Relaxed structures: Cr2Ru3Al

In Cr2Ru3Al, every Al atom was replaced by Ga or Sn. Each began in the structure of Cr2Ru3Al, and the atoms and the lattice relaxed within its symmetry.

Cr2Ru3Al (P4/mmm), spin-polarized, relaxed in PBEsol (VASP):
{"group": "P4/mmm", "cell": {"a": 2.909, "c": 9.073}, "sites": [["Al", "1b", 0, 0, 0.5], ["Cr", "2g", 0, 0, 0.1693], ["Ru", "1c", 0.5, 0.5, 0], ["Ru", "2h", 0.5, 0.5, 0.3293]]}

Cr2Ru3Al (P4/mmm), spin-polarized, relaxed in WC (GPAW):
{"group": "P4/mmm", "cell": {"a": 2.921, "c": 9.081}, "sites": [["Al", "1b", 0, 0, 0.5], ["Cr", "2g", 0, 0, 0.1695], ["Ru", "1c", 0.5, 0.5, 0], ["Ru", "2h", 0.5, 0.5, 0.3291]]}

Cr2Ru3Sn (P4/mmm), spin-polarized, unstable to distortion according to a learned potential, relaxed in WC (GPAW) (doubtful):
{"group": "P4/mmm", "cell": {"a": 2.846, "c": 10.323}, "sites": [["Cr", "2g", 0, 0, 0.1584], ["Ru", "1c", 0.5, 0.5, 0], ["Ru", "2h", 0.5, 0.5, 0.3052], ["Sn", "1b", 0, 0, 0.5]]}

Cr2Ru3Sn (P4/mmm), held on the lattice of Cr2Ru3Al, spin-polarized, relaxed in PBEsol (VASP):
{"group": "P4/mmm", "cell": {"a": 2.909, "c": 9.072}, "sites": [["Cr", "2g", 0, 0, 0.1515], ["Ru", "1c", 0.5, 0.5, 0], ["Ru", "2h", 0.5, 0.5, 0.3083], ["Sn", "1b", 0, 0, 0.5]]}
